Be4CdSe5 (P3m1)

Be4CdSe5 was built from Mg4CdTe5 (P3m1) by replacing Mg by Be, then replacing Te by Se.

VASP relaxed the cell in HSE06, with PBE PAW potentials (Be, Se, Cd), a 450 eV cutoff, Gaussian smearing of 0.02 eV, 25% exact exchange screened at 0.2 1/Å, and energies, forces and stresses corrected to twice the k-points along each axis by r2SCAN's change. A copy was also relaxed with r2SCAN (VASP).

Computing times, on virtual CPUs of a shared Intel Xeon server
Method | k-points | One run
HSE06 (VASP) | 4×4×1 | not given
r2SCAN (VASP) | 7×7×1 | not given
GLLB-SC (GPAW) | 7×7×1 | 2 min on 2 CPUs
DD-PBE0 (VASP) | 4×4×1 | not given
One run is the wall time to compute the 20-atom cell from scratch, at fixed geometry with those k-points, plus any analysis of its bands, orbitals and charges, which differs between methods. One run of DD-PBE0 (VASP) leaves out the run for its permittivity. Semilocal runs correct the energies, forces and stresses of HSE06 (VASP) for a coarse k-mesh, and a single run's time leaves them out.

The HSE06 k-mesh is coarse, which can put its gap about 0.05 eV off.

The crystal is trigonal, P3m1 (No. 156), with a = 3.740 Å, c = 31.549 Å. Its sites are Be 1a (0, 0, 0.0047), 1a (0, 0, 0.1922), 1a (0, 0, 0.3799), 1a (0, 0, 0.5991), 1a (0, 0, 0.8177), 1b (1/3, 2/3, 0.0985), 1b (1/3, 2/3, 0.2860), 1b (1/3, 2/3, 0.9109); Cd 1b (1/3, 2/3, 0.4856), 1b (1/3, 2/3, 0.7043); Se 1a (0, 0, 0.1217), 1a (0, 0, 0.3093), 1a (0, 0, 0.5291), 1a (0, 0, 0.7478), 1a (0, 0, 0.9342), 1b (1/3, 2/3, 0.0279), 1b (1/3, 2/3, 0.2155), 1b (1/3, 2/3, 0.4028), 1b (1/3, 2/3, 0.6215), 1b (1/3, 2/3, 0.8404).

Property | Method and value
Band gap (eV) | HSE06 gives 1.82, r2SCAN gives 1.34
Formation energy (eV/atom) | HSE06 gives −0.814, r2SCAN gives −0.817
Volume per atom (Å³) | HSE06 gives 19.10, r2SCAN gives 19.29

In HSE06 the gap is direct; the valence edge is mainly Se p; the conduction edge is mainly Se s, Se p and Cd s. Local-orbital WC in the program GPAW disagrees on the band gap, giving 0.80 eV. WC in the program Quantum ESPRESSO disagrees on the band gap, giving 0.84 eV.

At 0 K, the machine-learned potential SevenNet-0 finds no imaginary vibration in a supercell of 80 atoms.